Monoclinic K2Ta4Cr2O13 from first principles

The starting structure is that of K2Fe2Nb4O13 (C2/m), with Fe replaced by Cr, and Nb replaced by Ta.

VASP relaxed the atoms and the lattice in PBE+U, with PBE PAW potentials (O, K_sv, Cr_pv, Ta_pv), a 520 eV cutoff, Gaussian smearing of 0.05 eV, U = 3.7 eV on Cr d and 6×6×3 k-points along the computed cell's own vectors. r2SCAN was run once at that geometry, with no U, from the same starting spins. Its potential for Cr has the 3p shell in the core. The spins are collinear and spin–orbit coupling is left out, so no moment has an orbital part. An atom's moment is the part within a sphere round it, so the atoms' moments needn't add up to the cell's. In a test, such moments on V to Ni lay typically 0.2 to 0.4 μB from measured ordered moments. In a test, a search of spin orders like the one below ended with antiparallel spins for three in four known antiferromagnets, and with parallel ones for seven in eight ferromagnets.

Computing times, on virtual CPUs of a shared Intel Xeon server
Method | k-points | Work | Runs | Total CPU time
PBE+U (VASP) | 6×6×3 | 1 cell of 21 atoms, relaxed | 3 | 2.6 h
r2SCAN (VASP) | 6×6×3 | 1 cell of 21 atoms, fixed geometry | 1 | 78 min
A total includes any relaxation, mostly from another method's geometry, and further runs for band edges, spin states, other properties or references, whose cells and meshes can differ.

The PBE+U formation energy is against the pure elements, each relaxed by the same method but with no U on Cr. It includes the fitted corrections of Wang et al. (2021) that the Materials Project uses: −0.687 eV for each O and −1.999 eV for each Cr. In a test on known compounds, such values lay typically 0.05 eV per atom from measured enthalpies, and over 0.18 in one case of ten. It doesn't show whether the crystal is stable against other compounds.

Net spin moment of the 21-atom cell: PBE+U gives 8.00 μB, r2SCAN gives 8.00 μB
Formation energy: PBE+U gives −2.934 eV/atom
Volume: PBE+U gives 14.83 Å³ per atom

In PBE+U the state given has parallel spins, and a gap at the computed k-points. Its spins started with sizes of 4 μB on Cr. The crystal was first relaxed from a start with parallel spins, and one other pattern of signs was then tried at that geometry. The first state is the one given. The other had antiparallel spins that cancel, and lay within 1 meV per atom of Cr of it, above or below. So small a difference leaves the true order open. The relaxation kept the symmetry of the atoms and their starting spins. Any distortions of under 0.02 Å were then averaged out.

The crystal is monoclinic, C2/m (No. 12), with a = 16.613 Å, b = 3.949 Å, c = 9.723 Å, β = 102.5°. These and the sites are of the conventional cell, and the computed one has 21 atoms.

Element | Site | Position | Spin moment in PBE+U (μB) | Spin moment in r2SCAN (μB)
O | 4i | 0.3710, 0, 0.3847 | −0.01 | −0.01
O | 2c | 0, 0, 1/2 | 0.00 | 0.00
O | 4i | 0.3006, 0, 0.0523 | 0.02 | 0.03
O | 4i | 0.1560, 0, 0.4233 | 0.00 | 0.01
O | 4i | 0.0724, 0, 0.7972 | 0.00 | 0.00
O | 4i | 0.2259, 0, 0.7432 | −0.01 | −0.01
O | 4i | 0.1323, 0, 0.1047 | 0.00 | 0.00
K | 4i | 0.5537, 0, 0.2429 | 0.00 | 0.00
Cr | 4i | 0.2409, 0, 0.2771 | 3.73 | 3.70
Ta | 4i | 0.8329, 0, 0.0627 | 0.01 | 0.02
Ta | 4i | 0.1173, 0, 0.5847 | 0.04 | 0.07